Relaxed structures from a DFT study of interstitial F in Bi2Te3 (R-3m)

They can include metastable forms and reference structures, such as a clean host or a free molecule. Learned potentials proposed many of the starting structures, and made any amorphous part.

A periodic cell (38 Bi, 1 F and 57 Te atoms, atomic moments summing to 0.7 μB), relaxed in r2SCAN+rVV10:
96
Lattice="-4.3949 10.1496 -10.4599 -15.3822 3.8061 0 -4.3949 12.687 10.4599" pbc="T T T"
Bi -17.597 12.623 -8.444
Bi -13.159 12.639 -8.418
Bi -8.767 12.683 -8.399
Te -17.523 15.19 -6.788
Te -13.251 15.227 -6.756
Te -4.393 7.593 -6.716
Te -15.377 11.395 -6.717
Te -10.975 11.394 -6.701
Te -6.564 11.399 -6.708
Te -8.785 15.211 -6.683
Te -6.579 6.344 -3.756
Te -10.973 6.351 -3.759
Te -17.566 10.156 -3.753
Te -8.784 17.724 -3.78
Te -13.164 10.14 -3.735
Te -8.776 10.126 -3.74
Te -4.345 10.102 -3.723
Te -15.356 13.908 -3.72
Te -10.993 13.918 -3.743
Te -6.617 13.879 -3.747
Te -17.603 17.694 -3.742
Te -13.17 17.739 -3.746
Bi -13.189 5.071 -2.07
Bi -6.586 16.441 -2.082
Bi -10.975 16.465 -2.05
Bi -8.754 20.279 -2.082
Bi -8.784 5.104 -2.035
Bi -4.361 5.098 -2.032
Bi -15.362 8.85 -2.049
Bi -10.975 8.861 -2.005
Bi -6.577 8.857 -2.036
Bi -17.532 12.646 -1.979
Bi -8.807 12.642 -2.005
Bi -13.157 12.65 -1.986
Bi -19.812 16.427 -2.01
Bi -15.38 16.462 -2.049
Bi -17.582 20.243 -2.05
Bi -13.14 20.284 -2.016
Te -10.981 3.593 -0.144
Te -13.212 7.555 -0.085
Te -2.19 3.793 0.001
Te -6.58 3.85 0.041
Te -8.756 7.605 -0.008
Te -4.378 7.605 0.039
Te -17.597 15.221 0.005
Te -13.173 15.218 0.009
Te -8.781 15.21 -0.002
Te -19.743 19.029 -0.04
Te -15.37 19.022 -0.016
Te -10.977 19.023 -0.023
Te -21.958 22.791 -0.049
Te -17.569 22.817 -0.027
Te -13.17 22.837 -0.003
Te -15.307 11.349 0.081
Te -10.982 11.379 0.068
Te -6.647 11.37 0.069
Bi -10.989 6.048 1.698
Bi -15.351 6.32 2.016
Bi -15.414 13.954 2.011
Bi -10.985 13.981 2.011
Bi -6.552 13.955 2.009
Bi -8.764 17.749 2.019
Bi -17.564 17.755 2.042
Bi -13.174 17.767 2.034
Bi -19.762 21.559 2.018
Bi -15.379 21.555 2.014
Bi -10.988 21.562 2.025
Bi -6.606 6.347 2.082
Bi -17.56 10.129 2.051
Bi -4.406 10.135 2.056
Bi -13.075 10.181 2.302
Bi -8.862 10.191 2.295
F -11.163 8.14 2.391
Te -15.375 16.493 3.749
Te -10.971 16.506 3.742
Te -6.575 16.497 3.74
Te -17.569 20.297 3.748
Te -13.179 20.3 3.75
Te -15.377 8.831 3.785
Te -6.575 8.89 3.831
Te -17.573 12.668 3.757
Te -13.232 12.785 3.768
Te -8.728 12.797 3.773
Te -19.758 16.498 3.755
Te -10.961 9.546 4.445
Te -15.369 11.29 6.615
Te -17.569 15.177 6.634
Te -6.581 11.414 6.699
Te -10.958 11.495 6.717
Te -13.153 15.232 6.694
Te -8.787 15.254 6.724
Te -19.777 19.022 6.674
Bi -15.371 13.845 8.272
Bi -6.584 13.955 8.414
Bi -10.985 14.069 8.494
Te -19.765 16.462 10.433

A periodic cell (20 Bi, 1 F and 30 Te atoms, charge -1), relaxed in r2SCAN+rVV10:
51
Lattice="-10.9873 3.8061 0 -2.1975 6.3435 -10.4599 -2.1975 -8.8809 -10.4599" pbc="T T T"
Bi -13.218 -0.052 -18.866
Bi -8.77 0.153 -18.819
Te -6.616 -1.296 -17.152
Te -10.98 -1.294 -17.15
Te -13.153 2.471 -17.138
Te -8.79 2.505 -16.828
Te -13.169 -2.47 -14.313
Te -10.966 1.324 -14.313
Te -6.552 1.332 -14.276
Te -13.147 5.135 -14.307
Te -8.704 -2.513 -14.191
Te -4.403 -2.527 -14.149
Bi -10.991 -3.802 -12.551
Bi -13.191 7.635 -12.561
Bi -13.142 0.001 -12.519
Bi -8.77 0.038 -12.531
Bi -4.38 0.04 -12.514
Bi -11 3.811 -12.548
Bi -6.591 3.865 -12.529
Bi -6.569 -3.805 -12.311
Te -8.956 -5.165 -10.516
Te -4.233 -5.172 -10.521
Te -6.582 -1.078 -10.518
Te -8.795 2.565 -10.477
Te -4.394 2.571 -10.471
Te -11.02 6.321 -10.473
Te -2.204 6.324 -10.477
Te -6.604 6.406 -10.458
Te -10.908 -1.303 -10.438
Te -2.224 -1.293 -10.448
F -6.589 -3.819 -9.377
Bi -2.139 -6.389 -8.407
Bi -8.646 -2.612 -8.351
Bi -4.523 -2.627 -8.37
Bi -11.003 1.233 -8.443
Bi -2.225 1.238 -8.413
Bi -6.604 1.284 -8.401
Bi -8.794 5.081 -8.423
Bi -4.416 5.079 -8.418
Te -2.221 -3.861 -6.697
Te -8.816 -0.074 -6.677
Te -4.433 -0.067 -6.673
Te -2.262 3.746 -6.653
Te -11.02 3.756 -6.69
Te -6.633 3.794 -6.654
Te -2.184 -1.237 -3.851
Te -8.781 2.594 -3.858
Te -6.583 -1.226 -3.823
Te -4.386 2.649 -3.746
Bi -6.621 1.306 -2.06
Bi -2.18 1.29 -2.096

A periodic cell (20 Bi, 1 F and 30 Te atoms, charge -1), relaxed in r2SCAN+rVV10:
51
Lattice="-10.9873 3.8061 0 -2.1975 6.3435 -10.4599 -2.1975 -8.8809 -10.4599" pbc="T T T"
Bi -8.825 -0.057 -18.929
Bi -13.189 -0.017 -18.867
Te -6.626 -1.305 -17.151
Te -11.031 -1.34 -17.14
Te -9.007 2.33 -17.105
Te -13.215 2.477 -17.142
Te -13.167 -2.467 -14.263
Te -8.741 -2.486 -14.259
Te -4.364 -2.492 -14.249
Te -10.969 1.29 -14.2
Te -6.535 1.26 -14.244
Te -13.141 5.098 -14.226
Bi -10.974 -3.788 -12.563
Bi -6.586 3.838 -12.608
Bi -13.198 7.656 -12.564
Bi -6.57 -3.783 -12.487
Bi -13.175 0.028 -12.489
Bi -8.719 -0.005 -12.473
Bi -4.383 -0.006 -12.482
Bi -11.011 3.805 -12.449
Te -8.798 -5.064 -10.484
Te -10.985 -1.289 -10.49
Te -8.771 2.556 -10.497
Te -4.393 2.563 -10.495
Te -6.601 6.313 -10.506
Te -10.983 6.37 -10.484
Te -4.416 -5.009 -10.395
Te -6.549 -1.284 -10.415
Te -2.217 -1.295 -10.396
Bi -2.186 -6.383 -8.454
Bi -2.21 1.279 -8.451
Bi -8.797 -2.585 -8.434
Bi -10.95 1.229 -8.445
Bi -6.59 1.284 -8.445
Bi -8.82 5.05 -8.425
Bi -4.4 5.072 -8.427
Bi -4.397 -2.56 -7.805
Te -8.769 -0.055 -6.688
Te -11.028 3.746 -6.688
Te -6.622 3.788 -6.686
Te -2.215 3.791 -6.684
Te -1.989 -4 -6.649
Te -4.425 0.231 -6.622
F -4.371 -2.559 -5.591
Te -8.769 2.588 -3.855
Te -6.614 -1.209 -3.796
Te -2.175 -1.149 -3.804
Te -4.36 2.615 -3.785
Bi -6.607 1.266 -2.096
Bi -2.179 1.356 -2.005
Te -10.978 3.792 -0.042

A periodic cell (38 Bi, 1 F and 57 Te atoms, charge +1), relaxed in r2SCAN+rVV10:
96
Lattice="-4.3949 10.1496 -10.4599 -15.3822 3.8061 0 -4.3949 12.687 10.4599" pbc="T T T"
Te -19.686 13.88 -10.338
Bi -8.79 12.678 -8.414
Bi -13.236 12.812 -8.224
Bi -17.556 12.8 -8.149
F -15.441 10.636 -7.791
Te -4.424 7.55 -6.705
Te -10.978 11.418 -6.657
Te -6.596 11.384 -6.72
Te -8.771 15.217 -6.727
Te -13.121 15.342 -6.703
Te -17.656 15.378 -6.691
Te -15.372 12.12 -5.986
Te -4.404 10.023 -3.817
Te -8.802 10.113 -3.751
Te -15.408 13.908 -3.8
Te -6.586 13.933 -3.78
Te -17.572 17.832 -3.751
Te -10.989 6.29 -3.688
Te -6.637 6.278 -3.707
Te -17.621 10.031 -3.74
Te -13.17 10.082 -3.734
Te -10.971 13.948 -3.747
Te -13.164 17.822 -3.73
Te -8.785 17.77 -3.742
Bi -19.743 16.387 -2.183
Bi -6.592 8.849 -2.067
Bi -17.607 12.566 -2.057
Bi -8.738 12.674 -2.073
Bi -13.158 5.048 -1.962
Bi -8.802 5.044 -1.963
Bi -4.413 5.043 -2.013
Bi -15.354 8.849 -2.029
Bi -10.96 8.844 -2.03
Bi -13.116 12.637 -2.044
Bi -10.969 16.496 -2.036
Bi -6.589 16.502 -2.038
Bi -15.373 16.744 -1.967
Bi -8.741 20.276 -2.015
Bi -17.597 20.393 -2.032
Bi -13.107 20.361 -2.044
Te -6.573 11.392 -0.058
Te -17.556 15.174 -0.091
Te -13.193 15.201 -0.067
Te -19.771 18.85 -0.133
Te -15.384 19.032 -0.055
Te -2.241 3.804 0.013
Te -13.187 7.599 0.019
Te -8.788 7.595 0.012
Te -4.389 7.597 -0.046
Te -15.379 11.391 -0.037
Te -10.995 11.399 -0.04
Te -8.79 15.197 -0.035
Te -10.989 19.014 -0.015
Te -21.982 22.798 -0.028
Te -17.571 22.838 0.016
Te -13.182 22.815 0.032
Te -10.998 3.769 0.096
Te -6.678 3.752 0.129
Bi -19.795 21.275 1.72
Bi -15.454 6.356 2.003
Bi -11.003 6.384 2.003
Bi -6.559 6.355 2.008
Bi -17.583 10.15 2.025
Bi -8.774 10.133 1.996
Bi -13.195 10.151 2.006
Bi -4.387 10.152 1.975
Bi -15.395 13.921 1.968
Bi -11.026 13.943 1.98
Bi -6.646 13.898 1.996
Bi -17.578 17.67 1.99
Bi -13.176 17.721 2.013
Bi -8.774 17.742 1.987
Bi -11.006 21.539 2.039
Bi -15.422 21.634 2.117
Te -6.557 16.447 3.645
Te -17.631 20.232 3.648
Te -15.392 8.89 3.71
Te -10.974 8.901 3.701
Te -6.565 8.905 3.697
Te -17.573 12.692 3.698
Te -13.19 12.68 3.698
Te -8.815 12.661 3.695
Te -15.378 16.437 3.689
Te -19.775 16.461 3.687
Te -10.983 16.461 3.69
Te -13.203 20.243 3.722
Te -15.401 11.464 6.728
Te -10.975 11.453 6.733
Te -6.54 11.454 6.741
Te -17.563 15.23 6.761
Te -13.183 15.224 6.77
Te -8.754 15.18 6.775
Te -19.755 18.981 6.779
Bi -10.983 13.937 8.452
Bi -6.557 13.946 8.494
Bi -15.371 13.962 8.473

A periodic cell (38 Bi and 57 Te atoms), relaxed in r2SCAN+rVV10:
95
Lattice="-4.3949 10.1496 -10.4599 -15.3822 3.8061 0 -4.3949 12.687 10.4599" pbc="T T T"
Te -4.395 10.148 -10.425
Bi -17.596 12.673 -8.407
Bi -13.204 12.681 -8.41
Bi -8.801 12.686 -8.42
Te -4.401 7.586 -6.726
Te -15.381 11.396 -6.727
Te -10.991 11.405 -6.721
Te -6.597 11.406 -6.718
Te -17.577 15.213 -6.72
Te -13.181 15.22 -6.725
Te -8.786 15.231 -6.728
Te -10.987 6.333 -3.702
Te -6.596 6.331 -3.708
Te -17.575 10.142 -3.718
Te -8.791 10.144 -3.726
Te -4.395 10.148 -3.734
Te -13.183 10.151 -3.722
Te -15.377 13.976 -3.735
Te -10.986 13.975 -3.731
Te -6.599 13.971 -3.737
Te -17.573 17.792 -3.733
Te -13.179 17.799 -3.729
Te -8.785 17.794 -3.723
Bi -19.761 16.508 -2.052
Bi -13.168 5.08 -1.993
Bi -8.775 5.078 -1.995
Bi -4.381 5.087 -2.003
Bi -15.359 8.885 -2.014
Bi -10.97 8.886 -2.018
Bi -6.571 8.876 -2.027
Bi -17.551 12.693 -2.047
Bi -13.169 12.705 -2.042
Bi -8.774 12.692 -2.04
Bi -15.365 16.536 -2.033
Bi -10.973 16.521 -2.034
Bi -6.577 16.511 -2.023
Bi -17.565 20.328 -2.016
Bi -13.157 20.333 -2.021
Bi -8.769 20.314 -2.004
Te -10.987 3.802 0.023
Te -6.595 3.808 0.031
Te -2.197 3.808 0.025
Te -13.185 7.608 0.016
Te -8.789 7.611 0.005
Te -4.396 7.612 0.001
Te -15.384 11.425 -0.009
Te -10.988 11.413 -0.005
Te -6.596 11.412 -0.019
Te -17.577 15.22 -0.026
Te -13.187 15.228 -0.021
Te -8.794 15.221 -0.019
Te -19.775 19.029 -0.019
Te -15.381 19.032 -0.013
Te -10.99 19.035 0.001
Te -21.976 22.834 0.007
Te -17.577 22.836 0.011
Te -13.182 22.842 0.024
Bi -15.4 6.337 2.043
Bi -10.998 6.342 2.039
Bi -6.598 6.347 2.028
Bi -13.197 10.148 2.021
Bi -8.801 10.149 2.012
Bi -4.411 10.146 2.005
Bi -17.592 10.154 2.028
Bi -11.013 13.945 2.007
Bi -6.614 13.939 2.001
Bi -15.4 13.951 2.007
Bi -17.59 17.745 1.998
Bi -8.808 17.748 2.016
Bi -13.203 17.751 2.017
Bi -19.788 21.549 2.034
Bi -15.397 21.566 2.043
Bi -11.01 21.556 2.042
Te -15.383 8.885 3.729
Te -10.986 8.887 3.723
Te -6.591 8.892 3.716
Te -17.582 12.697 3.714
Te -13.191 12.684 3.714
Te -8.794 12.684 3.708
Te -19.782 16.487 3.703
Te -15.387 16.483 3.711
Te -10.997 16.476 3.712
Te -6.603 16.466 3.713
Te -17.578 20.275 3.724
Te -13.195 20.276 3.736
Te -15.377 11.445 6.741
Te -10.98 11.449 6.747
Te -6.576 11.445 6.749
Te -17.576 15.24 6.756
Te -13.183 15.234 6.759
Te -8.781 15.235 6.76
Te -19.771 19.03 6.763
Bi -15.367 13.971 8.449
Bi -10.969 13.969 8.459
Bi -6.575 13.971 8.465

A periodic cell (20 Bi, 1 F and 30 Te atoms, charge +1), relaxed in HSE06:
51
Lattice="-10.9873 3.8061 0 -2.1975 6.3435 -10.4599 -2.1975 -8.8809 -10.4599" pbc="T T T"
Bi -8.806 -0.316 -19.192
Bi -13.176 0.002 -18.927
Te -10.992 -1.341 -17.256
Te -6.654 -1.318 -17.262
Te -13.204 2.518 -17.166
Te -13.163 -2.459 -14.306
Te -8.756 -2.482 -14.289
Te -6.545 1.2 -14.331
Te -13.183 5.092 -14.262
Te -4.323 -2.498 -14.243
Te -10.974 1.288 -14.199
Bi -6.538 3.697 -12.673
Bi -10.997 -3.751 -12.592
Bi -6.555 -3.751 -12.576
Bi -13.182 7.642 -12.593
Bi -13.185 -0.023 -12.523
Bi -8.765 -0.019 -12.5
Bi -4.406 -0.01 -12.521
Bi -11.045 3.766 -12.528
Te -6.607 6.211 -10.651
Te -8.786 -5.111 -10.602
Te -4.414 -5.123 -10.516
Te -8.772 2.523 -10.514
Te -4.393 2.553 -10.528
Te -10.959 6.385 -10.523
Te -10.894 -1.317 -10.419
Te -6.585 -1.286 -10.445
Te -2.254 -1.279 -10.429
Bi -2.202 -6.347 -8.46
Bi -11.019 1.283 -8.471
Bi -6.577 1.322 -8.483
Bi -2.141 1.329 -8.459
Bi -8.82 5.029 -8.472
Bi -4.368 5.055 -8.483
Bi -4.391 -2.411 -8.231
Bi -8.733 -2.362 -8.145
F -6.88 -4.635 -7.783
Te -2.176 -3.85 -6.69
Te -8.849 0.126 -6.651
Te -4.341 0.105 -6.696
Te -11.01 3.784 -6.735
Te -6.602 3.789 -6.745
Te -2.201 3.81 -6.728
Te -6.595 -3.183 -6.023
Te -6.587 -1.328 -3.925
Te -2.166 -1.245 -3.866
Te -8.779 2.635 -3.849
Te -4.36 2.63 -3.841
Bi -2.184 1.318 -2.107
Bi -6.596 1.515 -2.045
Te -10.984 3.825 -0.067

A periodic cell (20 Bi, 1 F and 30 Te atoms, net moment 1 μB), relaxed in HSE06:
51
Lattice="-10.9873 3.8061 0 -2.1975 6.3435 -10.4599 -2.1975 -8.8809 -10.4599" pbc="T T T"
Bi -8.812 -0.322 -19.231
Bi -13.159 0.016 -18.921
Te -10.98 -1.335 -17.261
Te -6.657 -1.308 -17.275
Te -13.213 2.524 -17.146
Te -13.15 -2.454 -14.297
Te -8.76 -2.489 -14.272
Te -6.552 1.221 -14.34
Te -13.178 5.113 -14.257
Te -4.346 -2.493 -14.234
Te -10.962 1.334 -14.211
Bi -6.562 3.731 -12.67
Bi -10.977 -3.776 -12.561
Bi -13.186 7.645 -12.582
Bi -6.575 -3.774 -12.538
Bi -13.158 -0.009 -12.525
Bi -8.765 -0.009 -12.518
Bi -4.409 -0.01 -12.525
Bi -11.028 3.812 -12.516
Te -6.581 6.18 -10.657
Te -4.404 -5.119 -10.523
Te -8.818 -5.032 -10.536
Te -10.92 -1.288 -10.452
Te -2.24 -1.254 -10.455
Te -8.776 2.532 -10.516
Te -4.393 2.553 -10.52
Te -10.969 6.401 -10.499
Te -6.585 -1.263 -10.45
Bi -2.196 -6.353 -8.459
Bi -11.02 1.262 -8.478
Bi -6.596 1.297 -8.476
Bi -2.163 1.312 -8.468
Bi -8.816 5.022 -8.465
Bi -4.36 5.037 -8.463
Bi -8.699 -2.498 -8.199
Bi -4.433 -2.443 -8.205
F -6.853 -4.646 -7.911
Te -2.195 -3.846 -6.69
Te -8.85 0.062 -6.708
Te -4.358 0.099 -6.69
Te -11.009 3.785 -6.739
Te -6.606 3.789 -6.737
Te -2.193 3.8 -6.724
Te -6.576 -3.168 -6.065
Te -2.162 -1.233 -3.862
Te -6.572 -1.196 -3.842
Te -8.768 2.612 -3.827
Te -4.372 2.615 -3.816
Bi -2.173 1.327 -2.109
Bi -6.598 1.397 -2.054
Te -10.983 3.829 -0.05

A periodic cell (20 Bi, 1 F and 30 Te atoms, charge -1), relaxed in HSE06:
51
Lattice="-10.9873 3.8061 0 -2.1975 6.3435 -10.4599 -2.1975 -8.8809 -10.4599" pbc="T T T"
Bi -13.176 -0.04 -18.876
Bi -8.762 0.012 -18.886
Te -10.976 -1.273 -17.152
Te -6.627 -1.337 -17.146
Te -13.185 2.459 -17.137
Te -4.389 -2.502 -14.257
Te -13.152 -2.516 -14.248
Te -8.76 -2.479 -14.198
Te -10.942 1.309 -14.236
Te -6.614 1.315 -14.233
Te -13.167 5.11 -14.244
Te -8.761 5.123 -14.193
Bi -6.573 -3.777 -12.478
Bi -10.985 -3.75 -12.489
Bi -8.786 0.036 -12.459
Bi -4.378 0.009 -12.519
Bi -13.171 0.056 -12.526
Bi -11.004 3.812 -12.5
Bi -6.596 3.804 -12.475
Bi -13.184 7.625 -12.496
Te -13.209 2.532 -10.633
Te -6.561 6.35 -10.455
Te -13.175 10.122 -10.477
Te -8.784 -5.064 -10.441
Te -4.366 -5.029 -10.424
Te -6.572 -1.266 -10.425
Te -11.012 -1.227 -10.426
Te -8.859 2.548 -10.44
Te -4.367 2.505 -10.431
Te -11.02 6.315 -10.421
Bi -2.198 -6.416 -8.39
Bi -8.793 -2.546 -8.421
Bi -6.658 1.271 -8.411
Bi -4.4 5.03 -8.419
Bi -8.762 5.09 -8.392
Bi -4.297 -2.484 -8.264
Bi -2.208 1.143 -8.232
Bi -11.111 1.317 -8.235
F -2.222 -1.312 -7.62
Te -6.607 -3.825 -6.702
Te -8.844 -0.032 -6.692
Te -2.208 3.745 -6.682
Te -6.607 3.778 -6.676
Te -2.235 -4.055 -6.573
Te -4.599 0.076 -6.579
Te -10.83 3.86 -6.549
Te -2.185 -1.215 -3.749
Te -8.75 2.58 -3.74
Te -4.383 2.587 -3.729
Bi -6.604 1.265 -2.007
Bi -2.174 1.307 -2.039

A periodic cell (20 Bi, 1 F and 30 Te atoms, charge +1), relaxed in DD-RSH-CAM:
51
Lattice="-10.9873 3.8061 0 -2.1975 6.3435 -10.4599 -2.1975 -8.8809 -10.4599" pbc="T T T"
Bi -8.81 -0.311 -19.189
Bi -13.176 0.003 -18.917
Te -10.988 -1.336 -17.228
Te -6.66 -1.316 -17.239
Te -13.204 2.514 -17.139
Te -6.543 1.207 -14.355
Te -13.161 -2.455 -14.336
Te -8.753 -2.478 -14.321
Te -4.321 -2.493 -14.27
Te -13.182 5.096 -14.291
Te -10.972 1.293 -14.224
Bi -6.535 3.698 -12.678
Bi -6.554 -3.751 -12.588
Bi -10.995 -3.749 -12.604
Bi -13.181 7.642 -12.603
Bi -13.183 -0.025 -12.532
Bi -8.764 -0.02 -12.51
Bi -4.403 -0.011 -12.53
Bi -11.046 3.767 -12.533
Te -6.605 6.208 -10.652
Te -8.788 -5.095 -10.599
Te -4.415 -5.123 -10.517
Te -8.773 2.524 -10.514
Te -4.389 2.553 -10.527
Te -10.96 6.387 -10.521
Te -10.896 -1.319 -10.42
Te -6.585 -1.288 -10.447
Te -2.255 -1.281 -10.427
Bi -11.021 1.283 -8.461
Bi -6.579 1.321 -8.472
Bi -8.82 5.031 -8.46
Bi -4.371 5.055 -8.471
Bi -2.203 -6.346 -8.449
Bi -2.142 1.33 -8.448
Bi -4.398 -2.421 -8.224
Bi -8.729 -2.376 -8.143
F -6.88 -4.645 -7.787
Te -2.178 -3.856 -6.662
Te -4.341 0.1 -6.675
Te -11.013 3.78 -6.707
Te -6.606 3.786 -6.715
Te -2.202 3.808 -6.699
Te -8.851 0.115 -6.629
Te -6.599 -3.202 -6.007
Te -6.582 -1.309 -3.942
Te -2.166 -1.237 -3.893
Te -8.773 2.637 -3.874
Te -4.36 2.629 -3.868
Bi -2.181 1.319 -2.117
Bi -6.594 1.52 -2.044
Te -10.983 3.826 -0.067

A periodic cell (20 Bi, 1 F and 30 Te atoms, net moment 1 μB), relaxed in DD-RSH-CAM:
51
Lattice="-10.9873 3.8061 0 -2.1975 6.3435 -10.4599 -2.1975 -8.8809 -10.4599" pbc="T T T"
Bi -8.816 -0.317 -19.226
Bi -13.16 0.018 -18.909
Te -6.663 -1.306 -17.25
Te -10.977 -1.33 -17.232
Te -13.216 2.522 -17.115
Te -6.551 1.229 -14.366
Te -13.146 -2.451 -14.327
Te -8.757 -2.485 -14.304
Te -4.345 -2.488 -14.262
Te -13.177 5.117 -14.286
Te -10.96 1.339 -14.238
Bi -6.559 3.732 -12.675
Bi -10.975 -3.774 -12.573
Bi -13.184 7.645 -12.592
Bi -6.574 -3.773 -12.549
Bi -13.157 -0.01 -12.535
Bi -8.764 -0.01 -12.529
Bi -4.408 -0.009 -12.535
Bi -11.027 3.813 -12.524
Te -6.582 6.182 -10.657
Te -4.405 -5.119 -10.523
Te -8.819 -5.028 -10.536
Te -2.243 -1.256 -10.453
Te -8.778 2.533 -10.514
Te -4.391 2.553 -10.519
Te -10.969 6.403 -10.497
Te -10.919 -1.29 -10.45
Te -6.586 -1.264 -10.45
Bi -11.023 1.262 -8.467
Bi -6.597 1.296 -8.465
Bi -2.163 1.314 -8.457
Bi -8.817 5.025 -8.453
Bi -4.363 5.038 -8.451
Bi -2.197 -6.352 -8.448
Bi -8.698 -2.505 -8.192
Bi -4.438 -2.45 -8.198
F -6.854 -4.653 -7.914
Te -2.198 -3.852 -6.662
Te -8.853 0.055 -6.683
Te -4.358 0.096 -6.667
Te -11.012 3.781 -6.71
Te -6.61 3.785 -6.706
Te -2.192 3.799 -6.695
Te -6.581 -3.196 -6.041
Te -6.569 -1.195 -3.875
Te -2.16 -1.226 -3.889
Te -8.763 2.615 -3.853
Te -4.372 2.616 -3.843
Bi -2.171 1.327 -2.119
Bi -6.597 1.401 -2.06
Te -10.982 3.829 -0.05

A periodic cell (20 Bi, 1 F and 30 Te atoms, charge -1), relaxed in DD-RSH-CAM:
51
Lattice="-10.9873 3.8061 0 -2.1975 6.3435 -10.4599 -2.1975 -8.8809 -10.4599" pbc="T T T"
Bi -13.179 -0.039 -18.867
Bi -8.764 0.013 -18.876
Te -10.981 -1.279 -17.122
Te -6.631 -1.345 -17.116
Te -13.19 2.453 -17.109
Te -13.147 -2.508 -14.277
Te -4.384 -2.496 -14.285
Te -10.938 1.317 -14.267
Te -6.609 1.321 -14.263
Te -13.163 5.118 -14.273
Te -8.757 -2.474 -14.227
Te -8.758 5.128 -14.221
Bi -10.984 -3.751 -12.497
Bi -6.571 -3.779 -12.488
Bi -8.784 0.036 -12.469
Bi -4.376 0.008 -12.528
Bi -13.168 0.056 -12.535
Bi -11.003 3.81 -12.509
Bi -6.594 3.803 -12.485
Bi -13.181 7.625 -12.505
Te -13.209 2.532 -10.633
Te -6.561 6.35 -10.454
Te -13.175 10.122 -10.477
Te -8.784 -5.064 -10.442
Te -4.368 -5.03 -10.424
Te -6.572 -1.266 -10.425
Te -11.011 -1.227 -10.425
Te -8.859 2.548 -10.44
Te -4.369 2.504 -10.431
Te -11.019 6.316 -10.421
Bi -2.201 -6.416 -8.382
Bi -8.795 -2.544 -8.412
Bi -6.66 1.272 -8.401
Bi -4.401 5.031 -8.41
Bi -8.764 5.091 -8.383
Bi -4.298 -2.483 -8.255
Bi -2.211 1.143 -8.224
Bi -11.113 1.318 -8.226
F -2.222 -1.312 -7.62
Te -6.609 -3.831 -6.674
Te -8.849 -0.038 -6.662
Te -2.213 3.737 -6.653
Te -6.61 3.773 -6.647
Te -2.239 -4.063 -6.544
Te -4.603 0.068 -6.548
Te -10.835 3.854 -6.521
Te -2.179 -1.209 -3.777
Te -8.745 2.587 -3.771
Te -4.378 2.593 -3.759
Bi -6.602 1.264 -2.017
Bi -2.172 1.306 -2.048
